Relaxed structures: GaAl5P6

Hydrostatic pressure was applied to GaAl5P6. The atoms and the lattice relaxed at each pressure.

GaAl5P6 (P-4m2), relaxed in r2SCAN (VASP):
{"group": "P-4m2", "cell": {"a": 3.869, "c": 16.389}, "sites": [["Al", "1a", 0, 0, 0], ["Al", "2e", 0, 0, 0.3337], ["Al", "2f", 0.5, 0.5, 0.1669], ["Ga", "1c", 0.5, 0.5, 0.5], ["P", "2g", 0, 0.5, 0.0834], ["P", "2g", 0, 0.5, 0.4167], ["P", "2g", 0, 0.5, 0.7497]]}

GaAl5P6 (P-4m2), relaxed in PBEsol (VASP):
{"group": "P-4m2", "cell": {"a": 3.868, "c": 16.376}, "sites": [["Al", "1a", 0, 0, 0], ["Al", "2e", 0, 0, 0.3339], ["Al", "2f", 0.5, 0.5, 0.167], ["Ga", "1c", 0.5, 0.5, 0.5], ["P", "2g", 0, 0.5, 0.0835], ["P", "2g", 0, 0.5, 0.4171], ["P", "2g", 0, 0.5, 0.7495]]}

GaAl5P6 (P-4m2), relaxed in LDA (GPAW):
{"group": "P-4m2", "cell": {"a": 3.847, "c": 16.284}, "sites": [["Al", "1a", 0, 0, 0], ["Al", "2e", 0, 0, 0.3334], ["Al", "2f", 0.5, 0.5, 0.1667], ["Ga", "1c", 0.5, 0.5, 0.5], ["P", "2g", 0, 0.5, 0.0833], ["P", "2g", 0, 0.5, 0.4162], ["P", "2g", 0, 0.5, 0.7499]]}

GaAl5P6 (P-4m2), relaxed in r2SCAN-L (VASP):
{"group": "P-4m2", "cell": {"a": 3.863, "c": 16.336}, "sites": [["Al", "1a", 0, 0, 0], ["Al", "2e", 0, 0, 0.3336], ["Al", "2f", 0.5, 0.5, 0.1669], ["Ga", "1c", 0.5, 0.5, 0.5], ["P", "2g", 0, 0.5, 0.0834], ["P", "2g", 0, 0.5, 0.4163], ["P", "2g", 0, 0.5, 0.7498]]}

GaAl5P6 (P-4m2), at 1 GPa, relaxed in r2SCAN (VASP):
{"group": "P-4m2", "cell": {"a": 3.855, "c": 16.33}, "sites": [["Al", "1a", 0, 0, 0], ["Al", "2e", 0, 0, 0.3337], ["Al", "2f", 0.5, 0.5, 0.1669], ["Ga", "1c", 0.5, 0.5, 0.5], ["P", "2g", 0, 0.5, 0.0834], ["P", "2g", 0, 0.5, 0.4167], ["P", "2g", 0, 0.5, 0.7497]]}

GaAl5P6 (P-4m2), at 1 GPa, relaxed in PBEsol (VASP):
{"group": "P-4m2", "cell": {"a": 3.853, "c": 16.314}, "sites": [["Al", "1a", 0, 0, 0], ["Al", "2e", 0, 0, 0.334], ["Al", "2f", 0.5, 0.5, 0.167], ["Ga", "1c", 0.5, 0.5, 0.5], ["P", "2g", 0, 0.5, 0.0835], ["P", "2g", 0, 0.5, 0.4171], ["P", "2g", 0, 0.5, 0.7495]]}

GaAl5P6 (P-4m2), at 1 GPa, relaxed in r2SCAN-L (VASP):
{"group": "P-4m2", "cell": {"a": 3.847, "c": 16.283}, "sites": [["Al", "1a", 0, 0, 0], ["Al", "2e", 0, 0, 0.3331], ["Al", "2f", 0.5, 0.5, 0.1665], ["Ga", "1c", 0.5, 0.5, 0.5], ["P", "2g", 0, 0.5, 0.0832], ["P", "2g", 0, 0.5, 0.4161], ["P", "2g", 0, 0.5, 0.7502]]}

GaAl5P6 (P-4m2), at 2 GPa, relaxed in r2SCAN (VASP):
{"group": "P-4m2", "cell": {"a": 3.842, "c": 16.274}, "sites": [["Al", "1a", 0, 0, 0], ["Al", "2e", 0, 0, 0.3337], ["Al", "2f", 0.5, 0.5, 0.1669], ["Ga", "1c", 0.5, 0.5, 0.5], ["P", "2g", 0, 0.5, 0.0834], ["P", "2g", 0, 0.5, 0.4168], ["P", "2g", 0, 0.5, 0.7497]]}

GaAl5P6 (P-4m2), at 2 GPa, relaxed in PBEsol (VASP):
{"group": "P-4m2", "cell": {"a": 3.839, "c": 16.255}, "sites": [["Al", "1a", 0, 0, 0], ["Al", "2e", 0, 0, 0.334], ["Al", "2f", 0.5, 0.5, 0.167], ["Ga", "1c", 0.5, 0.5, 0.5], ["P", "2g", 0, 0.5, 0.0835], ["P", "2g", 0, 0.5, 0.4172], ["P", "2g", 0, 0.5, 0.7495]]}

GaAl5P6 (P-4m2), at 2 GPa, relaxed in r2SCAN-L (VASP):
{"group": "P-4m2", "cell": {"a": 3.835, "c": 16.238}, "sites": [["Al", "1a", 0, 0, 0], ["Al", "2e", 0, 0, 0.3334], ["Al", "2f", 0.5, 0.5, 0.1667], ["Ga", "1c", 0.5, 0.5, 0.5], ["P", "2g", 0, 0.5, 0.0833], ["P", "2g", 0, 0.5, 0.4163], ["P", "2g", 0, 0.5, 0.7499]]}

GaAl5P6 (P-4m2), at 3 GPa, relaxed in r2SCAN (VASP):
{"group": "P-4m2", "cell": {"a": 3.83, "c": 16.219}, "sites": [["Al", "1a", 0, 0, 0], ["Al", "2e", 0, 0, 0.3337], ["Al", "2f", 0.5, 0.5, 0.1669], ["Ga", "1c", 0.5, 0.5, 0.5], ["P", "2g", 0, 0.5, 0.0835], ["P", "2g", 0, 0.5, 0.4168], ["P", "2g", 0, 0.5, 0.7496]]}

GaAl5P6 (P-4m2), at 3 GPa, relaxed in PBEsol (VASP):
{"group": "P-4m2", "cell": {"a": 3.826, "c": 16.199}, "sites": [["Al", "1a", 0, 0, 0], ["Al", "2e", 0, 0, 0.334], ["Al", "2f", 0.5, 0.5, 0.167], ["Ga", "1c", 0.5, 0.5, 0.5], ["P", "2g", 0, 0.5, 0.0835], ["P", "2g", 0, 0.5, 0.4172], ["P", "2g", 0, 0.5, 0.7495]]}

GaAl5P6 (P-4m2), at 3 GPa, relaxed in r2SCAN-L (VASP):
{"group": "P-4m2", "cell": {"a": 3.821, "c": 16.18}, "sites": [["Al", "1a", 0, 0, 0], ["Al", "2e", 0, 0, 0.3335], ["Al", "2f", 0.5, 0.5, 0.1668], ["Ga", "1c", 0.5, 0.5, 0.5], ["P", "2g", 0, 0.5, 0.0834], ["P", "2g", 0, 0.5, 0.4163], ["P", "2g", 0, 0.5, 0.7498]]}

GaAl5P6 (P-4m2), at 4 GPa, relaxed in r2SCAN (VASP):
{"group": "P-4m2", "cell": {"a": 3.817, "c": 16.167}, "sites": [["Al", "1a", 0, 0, 0], ["Al", "2e", 0, 0, 0.3337], ["Al", "2f", 0.5, 0.5, 0.1669], ["Ga", "1c", 0.5, 0.5, 0.5], ["P", "2g", 0, 0.5, 0.0835], ["P", "2g", 0, 0.5, 0.4168], ["P", "2g", 0, 0.5, 0.7496]]}

GaAl5P6 (P-4m2), at 4 GPa, relaxed in PBEsol (VASP):
{"group": "P-4m2", "cell": {"a": 3.814, "c": 16.145}, "sites": [["Al", "1a", 0, 0, 0], ["Al", "2e", 0, 0, 0.334], ["Al", "2f", 0.5, 0.5, 0.167], ["Ga", "1c", 0.5, 0.5, 0.5], ["P", "2g", 0, 0.5, 0.0835], ["P", "2g", 0, 0.5, 0.4172], ["P", "2g", 0, 0.5, 0.7494]]}

GaAl5P6 (P-4m2), at 4 GPa, relaxed in LDA (GPAW):
{"group": "P-4m2", "cell": {"a": 3.796, "c": 16.061}, "sites": [["Al", "1a", 0, 0, 0], ["Al", "2e", 0, 0, 0.3333], ["Al", "2f", 0.5, 0.5, 0.1667], ["Ga", "1c", 0.5, 0.5, 0.5], ["P", "2g", 0, 0.5, 0.0833], ["P", "2g", 0, 0.5, 0.4161], ["P", "2g", 0, 0.5, 0.75]]}

GaAl5P6 (P-4m2), at 4 GPa, relaxed in r2SCAN-L (VASP):
{"group": "P-4m2", "cell": {"a": 3.809, "c": 16.129}, "sites": [["Al", "1a", 0, 0, 0], ["Al", "2e", 0, 0, 0.3334], ["Al", "2f", 0.5, 0.5, 0.1668], ["Ga", "1c", 0.5, 0.5, 0.5], ["P", "2g", 0, 0.5, 0.0834], ["P", "2g", 0, 0.5, 0.4163], ["P", "2g", 0, 0.5, 0.7499]]}
